Computed properties of HfSi3C3Sn (P3m1)

This crystal was built from GeSi3C3Sn (P3m1; itself made from SiC by substitution) by replacing Ge by Hf.

rev-vdW-DF2: plane-wave DFT (VASP), gave the structure
LAK: meta-GGA DFT (VASP), at the rev-vdW-DF2 geometry

Computing times, on virtual CPUs of a shared server
Method | k-points | Work | Runs | Total CPU time
rev-vdW-DF2 (VASP) | 11×11×1 | 4 cells of 16 atoms, relaxed | 22 | 4.8 h
LAK (VASP) | 11×11×1 | 4 cells of 16 atoms, fixed geometry | 13 | 3 h
This crystal was computed as one of a series. A total includes any relaxation, mostly from another method's geometry, and further runs for band edges, spin states, other properties or references, whose cells and meshes can differ.

A machine-learned potential finds that this structure, once disturbed, distorts and gains at least 151 meV per atom. The density of states is a broadened average over interpolated bands, and can be 20% or more from the value at the Fermi level itself. The orbitals' densities at the program's own Fermi level add up to more than the rev-vdW-DF2 density of states. Two such values in three are over 10% too low, and some by half. The formation energy's elemental references include diamond-cubic C.

data_HfSi3C3Sn
_symmetry_space_group_name_H-M 'P3m1'
_symmetry_Int_Tables_number 156
_cell_length_a 3.158
_cell_length_b 3.158
_cell_length_c 26.194
_cell_angle_alpha 90
_cell_angle_beta 90
_cell_angle_gamma 120
loop_
_atom_site_label
_atom_site_fract_x
_atom_site_fract_y
_atom_site_fract_z
C1 0 0 0.2562
C2 0 0 0.4489
C3 0.3333 0.6667 0.3524
C4 0.3333 0.6667 0.5455
C5 0 0 0.973
C6 0.3333 0.6667 0.8507
Si1 0 0 0.1841
Si2 0.3333 0.6667 0.28
Si3 0 0 0.3766
Si4 0.3333 0.6667 0.4731
Si5 0 0 0.5706
Si6 0.3333 0.6667 0.9972
Hf1 0.3333 0.6667 0.1051
Hf2 0 0 0.6781
Sn1 0.3333 0.6667 0.7698
Sn2 0 0 0.8887

Method | Formation energy (eV/atom) | Volume per atom (Å³) | Density of states within 0.4 eV of E_F (states/eV per atom)
rev-vdW-DF2 | 0.166 | 14.14 | 0.28
LAK | n/a | n/a | 0.23

It has no band gap in rev-vdW-DF2.

In rev-vdW-DF2 it is unstable against its elements.